Computed properties of YScNi4Ga2 (P-6m2)

The starting structure is a calculated one from the Open Quantum Materials Database.

The DFT code relaxed the cell in r2SCAN, with the DFT code's soft PAW datasets, plane waves to 500 eV, Gaussian smearing of 0.1 eV. A copy was also relaxed with the hybrid HSE06 and PBEsol.

Computing times, on virtual CPUs of a shared AMD EPYC server
Method | k-points | One run
r2SCAN | 10×10×4 | 82 s on 1 CPU
PBEsol | 10×10×4 | 61 s on 1 CPU
r2SCAN+rVV10 | 10×10×4 | 54 s on 1 CPU
HSE06 | 8×8×3 | 1.8 min on 4 CPUs
HISS+SOC | 8×8×3 | 3.4 min on 16 CPUs
PBEsol+DMFT (w2dynamics) | 12×12×6 | not given
One run is the wall time to compute the 8-atom cell from scratch, at fixed geometry with those k-points, plus any analysis of its bands, orbitals and charges, which differs between methods. DMFT's k-points and times are for primitive cells, which can have fewer atoms, and one run covers its bands and all the iterations of its loop.

The properties listed below are for a state with no moment on Ni. The resistivity is only the part that phonons cause in a perfect, ordered crystal, by the Boltzmann equation with harmonic phonons and no thermal expansion. In tests, half of 74 compounds measured 1.1 to 2 times r2SCAN's value, or 1.2 to 2.1 times PBEsol's, in part from their defects. A quarter measured more, carbides often several times as much, and a few about a third less than was computed. The mean over directions is the inverse of the mean conductivity, and is near a polycrystal's value. HSE06 tends to make a metal's bands too wide and its moments too large, so a GGA is often nearer to measurement.

The crystal is hexagonal, P-6m2 (No. 187), with a = 4.081 Å, c = 8.461 Å. Its sites are Sc 1b (0, 0, 1/2); Ni 2i (2/3, 1/3, 0.334), 2g (0, 0, 0.197); Ga 2h (1/3, 2/3, 0.264); Y 1e (2/3, 1/3, 0).

Property | Method and value
Formation energy (eV/atom) | r2SCAN gives −0.565, HSE06 gives −0.598, PBEsol gives −0.582
Volume per atom (Å³) | r2SCAN gives 15.25, HSE06 gives 15.32, PBEsol gives 14.92
Resistivity from phonons at 300 K (mean over directions), in μΩ cm | r2SCAN gives 20.2, PBEsol gives 19.4
Bulk modulus (GPa) | PBEsol gives 116

It has no band gap in r2SCAN. It has none in HSE06 or HISS+SOC either. Dynamical mean-field theory (PBEsol+DMFT in w2dynamics; U = 8.5 eV and J = 0.93 eV on Ni d) describes the paramagnet at 600 K. Such results depend on U and J. The paramagnet is a Fermi liquid. It has a mass enhancement of 1.2 and no large unscreened d moment.

At 0 K, r2SCAN finds no imaginary vibration in a supercell of 256 atoms.